Relaxed structures: BaAuSn

The outermost plane of Sn on both faces of a (11-20) film of BaAuSn was replaced by Si, Ge or Pb. The film has 15 atoms in its cell. They relaxed, at the in-plane lattice that an earlier step gave it.

A (11-20) film of BaAuSn, about 12 Å thick, relaxed in PBEsol:
15
Lattice="4.3207 0 0 0 8.4136 0 0 0 22.7509" pbc="T T F"
Sn 2.16 6.957 6.298
Ba 0 4.134 6.522
Au 2.16 1.197 6.869
Au 2.16 5.737 8.839
Ba 0 0.007 8.943
Sn 2.16 2.93 9.003
Au 2.16 1.43 11.375
Ba 0 4.298 11.375
Sn 2.16 7.037 11.375
Sn 2.16 2.93 13.748
Ba 0 0.007 13.808
Au 2.16 5.737 13.912
Au 2.16 1.197 15.882
Ba 0 4.134 16.229
Sn 2.16 6.957 16.453

A (11-20) film of BaAuSn, about 12 Å thick, with Si for the outermost Sn, relaxed in PBEsol:
15
Lattice="4.3207 0 0 0 8.4136 0 0 0 23.154" pbc="T T F"
Ba 0 4.413 6.753
Si 2.16 6.975 6.902
Au 2.16 0.981 7.125
Au 2.16 5.738 9.033
Sn 2.16 2.917 9.124
Ba 0 0.029 9.23
Au 2.16 1.424 11.577
Ba 0 4.198 11.577
Sn 2.16 6.959 11.577
Ba 0 0.029 13.924
Sn 2.16 2.917 14.03
Au 2.16 5.738 14.121
Au 2.16 0.981 16.029
Si 2.16 6.975 16.252
Ba 0 4.413 16.401

A (11-20) film of BaAuSn, about 12 Å thick, with Ge for the outermost Sn, relaxed in PBEsol:
15
Lattice="4.3207 0 0 0 8.4136 0 0 0 23.154" pbc="T T F"
Ba 0 4.356 6.766
Ge 2.16 6.966 6.764
Au 2.16 1.061 7.107
Au 2.16 5.728 9.049
Ba 0 0.004 9.178
Sn 2.16 2.91 9.155
Au 2.16 1.417 11.577
Ba 0 4.228 11.577
Sn 2.16 6.991 11.577
Ba 0 0.004 13.976
Sn 2.16 2.91 13.999
Au 2.16 5.728 14.105
Au 2.16 1.061 16.047
Ba 0 4.356 16.388
Ge 2.16 6.966 16.39

A (11-20) film of BaAuSn, about 12 Å thick, with Pb for the outermost Sn, relaxed in PBEsol:
15
Lattice="4.3207 0 0 0 8.4136 0 0 0 23.154" pbc="T T F"
Pb 2.16 6.96 6.358
Ba 0 4.086 6.745
Au 2.16 1.259 7.054
Au 2.16 5.731 9.04
Ba 0 8.403 9.118
Sn 2.16 2.922 9.229
Au 2.16 1.422 11.577
Ba 0 4.322 11.577
Sn 2.16 7.052 11.577
Sn 2.16 2.922 13.925
Ba 0 8.403 14.036
Au 2.16 5.731 14.114
Au 2.16 1.259 16.1
Ba 0 4.086 16.409
Pb 2.16 6.96 16.796
